Computed properties of AuMn2TiO4 (Pmmm)

AuMn2TiO4 was built from AuMn2FeO4 (Pmmm; itself made from MnNiO2 by substitution) by replacing Fe by Ti.

LDA: plane-wave DFT (Quantum ESPRESSO), gave the structure
MACE-MPA-0: machine-learned potential, relaxed for itself

Computing times, on virtual CPUs of a shared server
Method | k-points | One run
LDA (Quantum ESPRESSO) | 12×9×5 | 6.3 min on 8 CPUs
MACE-MPA-0 | n/a | under 1 s on 1 CPU
One run is the wall time to compute the 8-atom cell from scratch, at fixed geometry with those k-points, plus any analysis of its bands, orbitals and charges, which differs between methods.

A machine-learned potential finds that this structure, once disturbed, distorts and gains at least 153 meV per atom. The density of states is a broadened average over interpolated bands, and can be 20% or more from the value at the Fermi level itself. LDA often misses the gap of magnetic compounds like this one. The formation energy's elemental references include antiferromagnetic fcc Mn. The spins were started parallel, and another order may lie lower.

data_AuMn2TiO4
_symmetry_space_group_name_H-M 'Pmmm'
_symmetry_Int_Tables_number 47
_cell_length_a 2.968
_cell_length_b 4.03
_cell_length_c 7.448
_cell_angle_alpha 90
_cell_angle_beta 90
_cell_angle_gamma 90
loop_
_atom_site_label
_atom_site_fract_x
_atom_site_fract_y
_atom_site_fract_z
O1 0.5 0 0.1718
O2 0 0.5 0
O3 0 0.5 0.5
Mn1 0.5 0.5 0.2652
Ti1 0 0 0
Au1 0 0 0.5

Property | Method and value
Formation energy (eV/atom) | LDA gives −1.493
Spin moment per atom (μB) | LDA gives 1.17
Volume per atom (Å³) | LDA gives 11.13, MACE-MPA-0 gives 12.16
Density of states at E_F (states/eV per atom) | LDA gives 0.22

It has no band gap in LDA, and the states at the Fermi level are mainly Ti d and Mn d.

At 0 K, MACE-MPA-0 finds it unstable against strain.